MoNb2TaC4 (Pmm2)

This crystal was modelled from TiNb2TaC4 (Pmm2; itself made from NbC by substitution) by replacing Ti by Mo.

How was it computed?
The DFT code relaxed the cell in PBEsol, with the DFT code's soft PAW datasets, plane waves to 420 eV, Gaussian smearing of 0.1 eV. A copy was also relaxed with the hybrid HSE06 and the machine-learned potential PET-OMat-S.

Computing times, on virtual CPUs of a shared AMD EPYC server
Method | k-points | One run
PBEsol | 12×9×6 | 56 s on 1 CPU
r2SCAN | 12×9×6 | 83 s on 1 CPU
HSE06 | 10×7×5 | 60 s on 4 CPUs
PET-OMat-S | n/a | under 1 s on 1 CPU
One run is the wall time to compute the 8-atom cell from scratch, at fixed geometry with those k-points, plus any analysis of its bands, orbitals and charges, which differs between methods.

The formation energy's elemental references include diamond-cubic C. HSE06 tends to make a metal's bands too wide and its moments too large, so a GGA is often nearer to measurement. The density of states is a broadened average over interpolated bands, and can be 20% or more from the value at the Fermi level itself.

What does the calculation predict?
Formation energy (eV/atom): PBEsol gives −0.470, HSE06 gives −0.488, PET-OMat-S gives −0.392
Volume per atom (Å³): PBEsol gives 10.78, HSE06 gives 10.80, PET-OMat-S gives 11.16
Bulk modulus (GPa): PBEsol gives 335, PET-OMat-S gives 295
Density of states at E_F (states/eV per atom): PBEsol gives 0.41, HSE06 gives 0.33
Shear modulus (GPa): PBEsol gives 216, PET-OMat-S gives 170
Debye temperature from elasticity (K): PBEsol gives 699, PET-OMat-S gives 626

It has no band gap in PBEsol, and the states at the Fermi level are mainly Nb d and Mo d. It has none in HSE06 either.

What is known of its stability?
At 0 K, PBEsol finds no imaginary vibration at the zone centre, though PET-OMat-S finds it unstable, with imaginary vibration in a supercell of 32 atoms (down to 111i cm⁻¹).

Where are the atoms?
The crystal is orthorhombic (Pmm2). Its primitive cell in fractional coordinates:
a, b, c = 3.121, 4.424, 6.245 Å; α, β, γ = 90°, 90°, 90°
C 0 0.5 0.4975
C 0 0.5 0.0024
C 0.5 0 0.2478
C 0.5 0 0.7521
Mo 0.5 0.5 0.252
Nb 0 0 0.4985
Nb 0.5 0.5 0.7483
Ta 0 0 0.0012